Relaxed structures: CuPtPd4Au2

In CuPtPd4Au2, every Cu atom was replaced by Ni or Ir. Each began in the structure of CuPtPd4Au2, and the atoms and the lattice relaxed within its symmetry.

CuPtPd4Au2 (I4/mmm), relaxed in r2SCAN:
{"group": "I4/mmm", "cell": {"a": 3.946, "c": 15.623}, "sites": [["Au", "4e", 0, 0, 0.2504], ["Cu", "2a", 0, 0, 0], ["Pd", "8g", 0, 0.5, 0.1173], ["Pt", "2b", 0, 0, 0.5]]}

CuPtPd4Au2 (I4/mmm), relaxed in PBEsol:
{"group": "I4/mmm", "cell": {"a": 3.912, "c": 15.511}, "sites": [["Au", "4e", 0, 0, 0.2503], ["Cu", "2a", 0, 0, 0], ["Pd", "8g", 0, 0.5, 0.1178], ["Pt", "2b", 0, 0, 0.5]]}

CuPtPd4Au2 (I4/mmm), relaxed in r2SCAN+rVV10:
{"group": "I4/mmm", "cell": {"a": 3.926, "c": 15.557}, "sites": [["Au", "4e", 0, 0, 0.2504], ["Cu", "2a", 0, 0, 0], ["Pd", "8g", 0, 0.5, 0.1175], ["Pt", "2b", 0, 0, 0.5]]}

CuPtPd4Au2 (I4/mmm), relaxed in HSE06:
{"group": "I4/mmm", "cell": {"a": 3.973, "c": 15.444}, "sites": [["Au", "4e", 0, 0, 0.2508], ["Cu", "2a", 0, 0, 0], ["Pd", "8g", 0, 0.5, 0.1172], ["Pt", "2b", 0, 0, 0.5]]}

NiPtPd4Au2 (I4/mmm), spin-polarized, relaxed in PBEsol:
{"group": "I4/mmm", "cell": {"a": 3.899, "c": 15.523}, "sites": [["Au", "4e", 0, 0, 0.2503], ["Ni", "2a", 0, 0, 0], ["Pd", "8g", 0, 0.5, 0.1175], ["Pt", "2b", 0, 0, 0.5]]}

NiPtPd4Au2 (I4/mmm), spin-polarized, relaxed in r2SCAN+rVV10:
{"group": "I4/mmm", "cell": {"a": 3.917, "c": 15.599}, "sites": [["Au", "4e", 0, 0, 0.2501], ["Ni", "2a", 0, 0, 0], ["Pd", "8g", 0, 0.5, 0.1174], ["Pt", "2b", 0, 0, 0.5]]}

NiPtPd4Au2 (I4/mmm), spin-polarized, relaxed in HSE06:
{"group": "I4/mmm", "cell": {"a": 3.974, "c": 15.536}, "sites": [["Au", "4e", 0, 0, 0.251], ["Ni", "2a", 0, 0, 0], ["Pd", "8g", 0, 0.5, 0.1176], ["Pt", "2b", 0, 0, 0.5]]}

IrPtPd4Au2 (I4/mmm), relaxed in PBEsol:
{"group": "I4/mmm", "cell": {"a": 3.918, "c": 15.735}, "sites": [["Au", "4e", 0, 0, 0.2496], ["Ir", "2a", 0, 0, 0], ["Pd", "8g", 0, 0.5, 0.12], ["Pt", "2b", 0, 0, 0.5]]}

IrPtPd4Au2 (I4/mmm), relaxed in r2SCAN+rVV10:
{"group": "I4/mmm", "cell": {"a": 3.932, "c": 15.772}, "sites": [["Au", "4e", 0, 0, 0.2497], ["Ir", "2a", 0, 0, 0], ["Pd", "8g", 0, 0.5, 0.1199], ["Pt", "2b", 0, 0, 0.5]]}

IrPtPd4Au2 (I4/mmm), relaxed in HSE06:
{"group": "I4/mmm", "cell": {"a": 3.943, "c": 15.844}, "sites": [["Au", "4e", 0, 0, 0.2495], ["Ir", "2a", 0, 0, 0], ["Pd", "8g", 0, 0.5, 0.1194], ["Pt", "2b", 0, 0, 0.5]]}
